EuCaGe (Pnma)

The starting structure is that of Ca2Si (Pnma), with the Ca on one of its sites replaced by Eu, and Si replaced by Ge.

Method
VASP relaxed the atoms and the lattice in PBE+U, with PBE PAW potentials (Ca_pv, Ge_d, Eu), a 520 eV cutoff, Gaussian smearing of 0.1 eV, U = 6 eV on Eu f and 5×3×2 k-points along the computed cell's own vectors. The spins are collinear and spin–orbit coupling is left out, so no moment has an orbital part. An atom's moment is the part within a sphere round it, so the atoms' moments needn't add up to the cell's. In a test, a search of spin orders like the one below ended with antiparallel spins for three in four known antiferromagnets, and with parallel ones for seven in eight ferromagnets.

Computing times, on virtual CPUs of a shared server
Method | k-points | Work | Runs | Total CPU time
PBE+U (VASP) | 5×3×2 | 1 cell of 24 atoms, relaxed | 11 | 69 h
A total includes any relaxation, mostly from another method's geometry, and further runs for band edges, spin states, other properties or references, whose cells and meshes can differ.

The PBE+U formation energy is against the pure elements, each relaxed by the same method, and has no fitted corrections. In a test on known compounds, such values lay typically 0.05 eV per atom from measured enthalpies, and over 0.18 in one case of ten. It doesn't show whether the crystal is stable against other compounds.

Structure
The crystal is orthorhombic (Pnma). Its 24-atom cell in JSON:
{"lattice_angstrom": [[0.0, 4.9412, 0.0], [0.0, 0.0, 9.143], [16.0906, 0.0, 0.0]], "species": ["Ca", "Ca", "Ca", "Ca", "Ca", "Ca", "Ca", "Ca", "Ge", "Ge", "Ge", "Ge", "Ge", "Ge", "Ge", "Ge", "Eu", "Eu", "Eu", "Eu", "Eu", "Eu", "Eu", "Eu"], "fractional": [[0.75, 0.0743, 0.176], [0.25, 0.9257, 0.324], [0.75, 0.4257, 0.426], [0.25, 0.5743, 0.074], [0.75, 0.0743, 0.676], [0.25, 0.9257, 0.824], [0.75, 0.4257, 0.926], [0.25, 0.5743, 0.574], [0.25, 0.6055, 0.3818], [0.75, 0.3945, 0.1182], [0.25, 0.8945, 0.1318], [0.75, 0.1055, 0.3682], [0.25, 0.6055, 0.8818], [0.75, 0.3945, 0.6182], [0.25, 0.8945, 0.6318], [0.75, 0.1055, 0.8682], [0.25, 0.1776, 0.0115], [0.75, 0.8224, 0.4885], [0.25, 0.3224, 0.2615], [0.75, 0.6776, 0.2385], [0.25, 0.1776, 0.5115], [0.75, 0.8224, 0.9885], [0.25, 0.3224, 0.7615], [0.75, 0.6776, 0.7385]]}

Spin moments in μB, in the same order of atoms:
PBE+U: 0.00 0.00 0.00 0.00 0.00 0.00 0.00 0.00 0.00 −0.05 −0.05 0.00 0.00 0.05 0.05 0.00 6.75 −6.76 6.76 6.75 −6.75 6.76 −6.76 −6.75

Results
Property | Method and value
Net spin moment of the 24-atom cell | PBE+U gives 0.00 μB
Formation energy | PBE+U gives −0.614 eV/atom
Volume | PBE+U gives 30.29 Å³ per atom

In PBE+U the state given has antiparallel spins that cancel, and a gap at the computed k-points. Its spins started with sizes of 7 μB on Eu. The cell was doubled to hold this order. The crystal was first relaxed from a start with parallel spins, and two other patterns of signs were then tried at that geometry. The lower lay 3 meV per atom of Eu below the first state, so it was relaxed in its turn and is the one given. The first had parallel spins, with a net moment of 56.01 μB for this cell. So small a difference leaves the true order open. The relaxation kept the symmetry of the atoms and their starting spins. Any distortions of under 0.02 Å were then averaged out.